Magnetic moments of Mn3CoP4O16 (Pm)

The starting structure is Materials Project mp-757412.

VASP relaxed the atoms and the lattice in PBE+U, with PBE PAW potentials (O, P, Mn_pv, Co), a 520 eV cutoff, Gaussian smearing of 0.05 eV, U = 3.9 eV on Mn d, U = 3.32 eV on Co d and 5×4×2 k-points along the computed cell's own vectors. r2SCAN was run once at that geometry, with no U, from the same starting spins. The spins are collinear and spin–orbit coupling is left out, so no moment has an orbital part. An atom's moment is the part within a sphere round it, so the atoms' moments needn't add up to the cell's. In a test, such moments on V to Ni lay typically 0.2 to 0.4 μB from measured ordered moments. In a test, a search of spin orders like the one below ended with antiparallel spins for three in four known antiferromagnets, and with parallel ones for seven in eight ferromagnets.

Computing times, on virtual CPUs of a shared Intel Xeon server
Method | k-points | Work | Runs | Total CPU time
PBE+U (VASP) | 5×4×2 | 1 cell of 24 atoms, relaxed | 18 | 14 h
r2SCAN (VASP) | 5×4×2 | 1 cell of 24 atoms, fixed geometry | 1 | 1.6 h
A total includes any relaxation, mostly from another method's geometry, and further runs for band edges, spin states, other properties or references, whose cells and meshes can differ.

The PBE+U formation energy is against the pure elements, each relaxed by the same method but with no U on Mn or Co. It includes the fitted corrections of Wang et al. (2021) that the Materials Project uses: −0.687 eV for each O, −1.668 eV for each Mn and −1.638 eV for each Co. In a test on known compounds, such values lay typically 0.05 eV per atom from measured enthalpies, and over 0.18 in one case of ten. It doesn't show whether the crystal is stable against other compounds.

The crystal is monoclinic (Pm). Its 24-atom cell in JSON:
{"lattice_angstrom": [[4.8843, 0.0, 0.0016], [0.0, 6.0109, 0.0], [-0.0357, 0.0, 9.804]], "species": ["O", "O", "O", "O", "O", "O", "O", "O", "O", "O", "O", "O", "O", "O", "O", "O", "P", "P", "P", "P", "Mn", "Mn", "Mn", "Co"], "fractional": [[0.8499, 0.5, 0.5556], [0.7511, 0.2974, 0.3312], [0.7511, 0.7026, 0.3312], [0.7854, 0.0, 0.6243], [0.7133, 0.0, 0.1266], [0.7442, 0.2985, 0.8334], [0.7442, 0.7015, 0.8334], [0.6463, 0.5, 0.0577], [0.3529, 0.0, 0.9446], [0.2519, 0.7992, 0.1687], [0.2519, 0.2008, 0.1687], [0.2857, 0.5, 0.8763], [0.2113, 0.5, 0.3786], [0.2446, 0.7984, 0.666], [0.2446, 0.2016, 0.666], [0.1385, 0.0, 0.442], [0.8966, 0.5, 0.3995], [0.5972, 0.5, 0.9024], [0.4027, 0.0, 0.0997], [0.0962, 0.0, 0.5983], [0.5847, 0.0, 0.7887], [0.4253, 0.5, 0.2184], [0.0831, 0.5, 0.7106], [0.9471, 0.0, 0.2781]]}

Spin moments in μB, in the same order of atoms:
PBE+U: 0.00 −0.06 −0.06 −0.03 −0.16 −0.03 −0.03 0.00 −0.04 −0.07 −0.07 0.02 −0.03 0.01 0.01 −0.18 0.00 0.00 0.00 −0.01 3.87 3.86 −3.89 −3.12
r2SCAN: −0.02 −0.06 −0.06 −0.01 −0.17 −0.01 −0.01 0.01 −0.02 −0.06 −0.06 0.00 −0.01 0.00 0.00 −0.20 0.00 0.00 0.01 −0.01 3.74 3.72 −3.76 −3.07

Property | Method and value
Net spin moment of the 24-atom cell | PBE+U gives 0.00 μB, r2SCAN gives 0.00 μB
Formation energy | PBE+U gives −2.353 eV/atom
Volume | PBE+U gives 11.99 Å³ per atom

In PBE+U the state given has antiparallel spins that cancel, and a gap at the computed k-points. Its spins started with sizes of 5 μB on Mn and 4 μB on Co. The crystal was first relaxed from a start with parallel spins, and two other patterns of signs were then tried at that geometry. The lower lay 16 meV per atom of Co or Mn below the first state, so it was relaxed in its turn and is the one given. The first had parallel spins, with a net moment of 16.00 μB for this cell. An order that wasn't tried may lie lower. The same was done from low starting moments on Co, which ended 35 meV per atom higher, with no moment on Co. The relaxation kept the symmetry of the atoms and their starting spins. Any distortions of under 0.02 Å were then averaged out.